Na5AlSe2S2 (P21)

Na5AlSe2S2 was derived from Na5InS4 (P21/m) by replacing 50% of the S by Se in an ordered pattern, then replacing In by Al.

VASP relaxed the cell in PBEsol, with PBE PAW potentials (Na_pv, Al, S, Se), a 450 eV cutoff, Gaussian smearing of 0.02 eV. That geometry also served for the hybrid HSE06@PBE (GPAW). A copy was also relaxed with the machine-learned potential PET-OMat-S.

Computing times, on virtual CPUs of a shared server
Method | k-points | One run
PBEsol (VASP) | 3×3×3 | not given
HSE06@PBE (GPAW) | 2×1×2 | 1.7 min on 4 CPUs
PET-OMat-S | n/a | under 1 s on 1 CPU
One run is the wall time to compute the 20-atom cell from scratch, at fixed geometry with those k-points, plus any analysis of its bands, orbitals and charges, which differs between methods.

The formation energy's elemental references include the S8 molecule.

The crystal is monoclinic, P21 (No. 4), with a = 6.766 Å, b = 8.887 Å, c = 7.810 Å, β = 90.2°. Its sites are Na 2a (0.338, 0.482, 0.336), 2a (0.357, 0.024, 0.336), 2a (0.032, 0.761, 0.464), 2a (0.676, 0.241, 0.151), 2a (0.014, 0.987, 0.016); Se 2a (0.239, 0.251, 0.107), 2a (0.228, 0.029, 0.680); S 2a (0.236, 0.465, 0.682), 2a (0.305, 0.755, 0.191); Al 2a (0.361, 0.256, 0.816).

Band gap (eV): PBEsol gives 2.32, HSE06@PBE gives 3.38
Formation energy (eV/atom): PBEsol gives −1.106, PET-OMat-S gives −1.129
Volume per atom (Å³): PBEsol gives 23.48, PET-OMat-S gives 24.54
Bulk modulus (GPa): PET-OMat-S gives 22
Harmonic-mean electron mass (m_e): PBEsol gives 0.248
Harmonic-mean hole mass (m_e): PBEsol gives 1.66

In PBEsol the gap is indirect; the valence edge is mainly Se p and S p; the conduction edge is mainly Na s, Se s and S s.

At 0 K, PET-OMat-S finds no imaginary vibration in a supercell of 40 atoms.